Relaxed structures: BaPtIn5

One point defect at a time was put into BaPtIn5: In vacancy (3-fold site); Pt-on-In antisite (3-fold site). The perfect cell has 28 atoms. Its lattice was held, and the atoms relaxed.

BaPtIn5 (P4/mmm), relaxed in r2SCAN:
{"group": "P4/mmm", "cell": {"a": 4.845, "c": 7.847}, "sites": [["Ba", "1a", 0, 0, 0], ["In", "1c", 0.5, 0.5, 0], ["In", "4i", 0, 0.5, 0.31], ["Pt", "1b", 0, 0, 0.5]]}

BaPtIn5 (P4/mmm), relaxed in r2SCAN+SOC:
{"group": "P4/mmm", "cell": {"a": 4.843, "c": 7.836}, "sites": [["Ba", "1a", 0, 0, 0], ["In", "1c", 0.5, 0.5, 0], ["In", "4i", 0, 0.5, 0.3101], ["Pt", "1b", 0, 0, 0.5]]}

A neutral In vacancy (3-fold site) in BaPtIn5 (P4/mmm), 28-atom cell, relaxed in r2SCAN:
27
Lattice="0 9.6907 0 -9.6907 0 0 4.8454 4.8454 7.847" pbc="T T T"
Ba 0 0.106 0.116
Ba 0 4.739 0.116
In -7.39 7.268 0.236
In -2.301 7.268 0.236
In -4.845 2.423 2.459
In -7.272 4.808 2.493
In -2.418 4.808 2.493
In -4.845 7.268 2.508
In 0 7.268 2.455
In -7.272 9.729 2.493
In -2.418 9.729 2.493
Pt -4.845 4.834 3.979
Pt 0 4.994 3.979
Pt 0 9.542 3.979
Pt -4.845 9.702 3.979
In 0 12.113 3.978
In -2.418 4.809 5.466
In 2.418 4.809 5.466
In -4.845 7.268 5.451
In 0 7.268 5.504
In -2.418 9.728 5.466
In 2.418 9.728 5.466
In -4.845 12.113 5.5
In -2.301 7.268 7.724
In 2.301 7.268 7.724
Ba 0 9.797 7.843
Ba 0 14.43 7.843

A neutral In vacancy (3-fold site) in BaPtIn5 (P4/mmm), 28-atom cell, relaxed in PBEsol:
27
Lattice="0 9.5845 0 -9.5845 0 0 4.7922 4.7922 7.7488" pbc="T T T"
Ba -4.792 4.893 0.001
Ba -4.792 9.484 0.001
Ba 0 0.101 0.109
Ba 0 4.691 0.109
In -7.3 7.188 0.168
In -2.284 7.188 0.168
In -4.792 2.396 2.414
In -7.195 4.749 2.443
In -2.389 4.749 2.443
In 0 7.188 2.391
In -7.195 9.628 2.443
In -2.389 9.628 2.443
In -4.792 7.188 2.457
Pt -4.792 4.782 3.929
Pt 0 4.956 3.929
Pt 0 9.421 3.929
Pt -4.792 9.595 3.929
In 0 11.981 3.936
In -2.39 4.749 5.416
In 2.39 4.749 5.416
In -4.792 7.188 5.401
In -2.39 9.628 5.416
In 2.39 9.628 5.416
In -4.792 11.981 5.445
In 0 7.188 5.468
In -2.284 7.188 7.69
In 2.284 7.188 7.69

A neutral In vacancy (3-fold site) in BaPtIn5 (P4/mmm), 28-atom cell, relaxed in r2SCAN+SOC:
{"group": "Immm", "cell": {"a": 9.687, "b": 9.687, "c": 15.672}, "sites": [["Ba", "8m", 0.2392, 0.5, 0.2538], ["In", "2b", 0, 0.5, 0.5], ["In", "4i", 0, 0, 0.0969], ["In", "4i", 0, 0, 0.4031], ["In", "4j", 0, 0.5, 0.0938], ["In", "8l", 0, 0.2374, 0.2382], ["In", "16o", 0.2461, 0.2505, 0.4053], ["Pt", "4e", 0.235, 0, 0], ["Pt", "4f", 0.2488, 0, 0.5]]}

A neutral Pt-on-In antisite (3-fold site) in BaPtIn5 (P4/mmm), 28-atom cell, relaxed in r2SCAN:
28
Lattice="0 9.6907 0 -9.6907 0 0 4.8454 4.8454 7.847" pbc="T T T"
In -7.351 2.423 0.047
In -2.34 2.423 0.047
In -7.308 7.268 0.563
In -2.382 7.268 0.563
Pt 0 2.423 2.038
In -4.845 2.423 2.339
In -7.429 4.511 2.438
In -2.262 4.511 2.438
In -7.429 10.026 2.438
In -2.262 10.026 2.438
In -4.845 7.268 2.49
In 0 7.268 2.502
Pt -4.845 4.802 3.843
Pt -4.845 9.734 3.843
Pt 0 4.987 4.027
Pt 0 9.549 4.027
In 0 12.113 4.762
In -4.845 12.113 5.343
In -2.466 4.905 5.379
In 2.466 4.905 5.379
In -4.845 7.268 5.391
In -2.466 9.632 5.379
In 2.466 9.632 5.379
In 0 7.268 5.524
Ba -4.845 9.749 7.794
Ba 0 9.78 7.826
Ba 0 14.447 7.826
Ba -4.845 14.478 7.794

A neutral Pt-on-In antisite (3-fold site) in BaPtIn5 (P4/mmm), 28-atom cell, relaxed in PBEsol:
28
Lattice="0 9.5845 0 -9.5845 0 0 4.7922 4.7922 7.7488" pbc="T T T"
Ba -4.792 4.835 0.011
Ba -4.792 9.542 0.011
In -7.224 7.188 0.135
In -2.361 7.188 0.135
Pt 0 2.396 2.273
In -4.792 2.396 2.366
In -7.321 4.435 2.418
In -2.263 4.435 2.418
In -4.792 7.188 2.409
In 0 7.188 2.396
In -7.321 9.942 2.418
In -2.263 9.942 2.418
Pt -4.792 4.764 3.836
Pt -4.792 9.613 3.836
Pt 0 4.901 3.94
Pt 0 9.475 3.94
In 0 11.981 5.019
In -4.792 7.188 5.332
In -2.421 4.816 5.363
In 2.421 4.816 5.363
In 0 7.188 5.418
In -2.421 9.56 5.363
In 2.421 9.56 5.363
In -4.792 11.981 5.373
Ba -4.792 4.808 7.738
In -2.438 7.188 7.728
In 2.438 7.188 7.728
Ba -4.792 9.569 7.738

A neutral Pt-on-In antisite (3-fold site) in BaPtIn5 (P4/mmm), 28-atom cell, relaxed in r2SCAN+SOC:
28
Lattice="0 9.6866 0 -9.6866 0 0 4.8433 4.8433 7.8361" pbc="T T T"
In -7.357 2.422 0.064
In -2.329 2.422 0.064
In -7.306 7.265 0.552
In -2.381 7.265 0.552
Pt 0 2.422 2.031
In -4.843 2.422 2.335
In -7.422 4.521 2.437
In -2.265 4.521 2.437
In -7.422 10.009 2.437
In -2.265 10.009 2.437
In -4.843 7.265 2.481
In 0 7.265 2.495
Pt -4.843 4.801 3.84
Pt -4.843 9.729 3.84
Pt 0 4.979 4.021
Pt 0 9.551 4.021
In 0 12.108 4.75
In -4.843 12.108 5.329
In -2.464 4.904 5.376
In 2.464 4.904 5.376
In -4.843 7.265 5.379
In -2.464 9.626 5.376
In 2.464 9.626 5.376
In 0 7.265 5.508
Ba -4.843 9.748 7.783
Ba 0 9.773 7.814
Ba 0 14.444 7.814
Ba -4.843 14.469 7.783
